Crystal record: Cu2SbNi3O8 (P63mc)

The starting structure is that of Li2Ni3SbO8 (P31c), with Li replaced by Cu.

VASP relaxed the atoms and the lattice in PBE+U, with PBE PAW potentials (O, Ni_pv, Cu, Sb), a 520 eV cutoff, Gaussian smearing of 0.05 eV, U = 6.2 eV on Ni d and 5×5×2 k-points along the computed cell's own vectors. r2SCAN was run once at that geometry, with no U, from the same starting spins. The spins are collinear and spin–orbit coupling is left out, so no moment has an orbital part. An atom's moment is the part within a sphere round it, so the atoms' moments needn't add up to the cell's. In a test, such moments on V to Ni lay typically 0.2 to 0.4 μB from measured ordered moments. In a test, a search of spin orders like the one below ended with antiparallel spins for three in four known antiferromagnets, and with parallel ones for seven in eight ferromagnets.

Computing times, on virtual CPUs of a shared server
Method | k-points | Work | Runs | Total CPU time
PBE+U (VASP) | 5×5×2 | 1 cell of 28 atoms, relaxed | 10 | 26 h
r2SCAN (VASP) | 5×5×2 | 1 cell of 28 atoms, fixed geometry | 1 | 6.6 h
A total includes any relaxation, mostly from another method's geometry, and further runs for band edges, spin states, other properties or references, whose cells and meshes can differ.

In a metal, r2SCAN tends to overstate moments. The PBE+U formation energy is against the pure elements, each relaxed by the same method but with no U on Ni. It includes the fitted corrections of Wang et al. (2021) that the Materials Project uses: −0.687 eV for each O and −2.541 eV for each Ni. In a test on known compounds, such values lay typically 0.05 eV per atom from measured enthalpies, and over 0.18 in one case of ten. It doesn't show whether the crystal is stable against other compounds.

Property | Method and value
Net spin moment of the 28-atom cell | PBE+U gives 6.00 μB, r2SCAN gives 12.65 μB
Formation energy | PBE+U gives −1.250 eV/atom
Volume | PBE+U gives 10.84 Å³ per atom

In PBE+U the state given has antiparallel spins that don't cancel, and no gap or one of under 0.1 eV. Its spins started with sizes of 3 μB on Ni and 1 μB on Cu. The crystal was first relaxed from a start with parallel spins, and two other patterns of signs were then tried at that geometry. The first state is the one given. The nearest other had antiparallel spins that don't cancel, with a net moment of 3.89 μB for this cell, and lay 56 meV per atom of Cu or Ni above it. An order that wasn't tried may lie lower. The relaxation kept the symmetry of the atoms and their starting spins. Any distortions of under 0.02 Å were then averaged out. The crystal started in the space group P31c and ended in P63mc. r2SCAN reached another spin state than PBE+U did.

The crystal is hexagonal, P63mc (No. 186), with a = 5.949 Å, c = 9.902 Å. These and the sites are of the conventional cell, and the computed one has 28 atoms.

Element | Site | Position | Spin moment in PBE+U (μB) | Spin moment in r2SCAN (μB)
O | 6c | 0.3313, 0.1656, 0.0931 | −0.04 | 0.09
O | 6c | 0.0312, 0.5156, 0.3492 | −0.07 | 0.12
O | 2b | 1/3, 2/3, 0.1070 | −0.18 | 0.13
O | 2a | 0, 0, 0.3004 | −0.16 | 0.09
Ni | 6c | 0.1712, 0.3425, 0.2129 | 1.67 | 1.49
Cu | 2b | 2/3, 1/3, 0.4108 | −0.66 | 0.51
Cu | 2a | 0, 0, 0.4834 | −0.59 | 0.34
Sb | 2b | 1/3, 2/3, 0.4869 | 0.02 | 0.02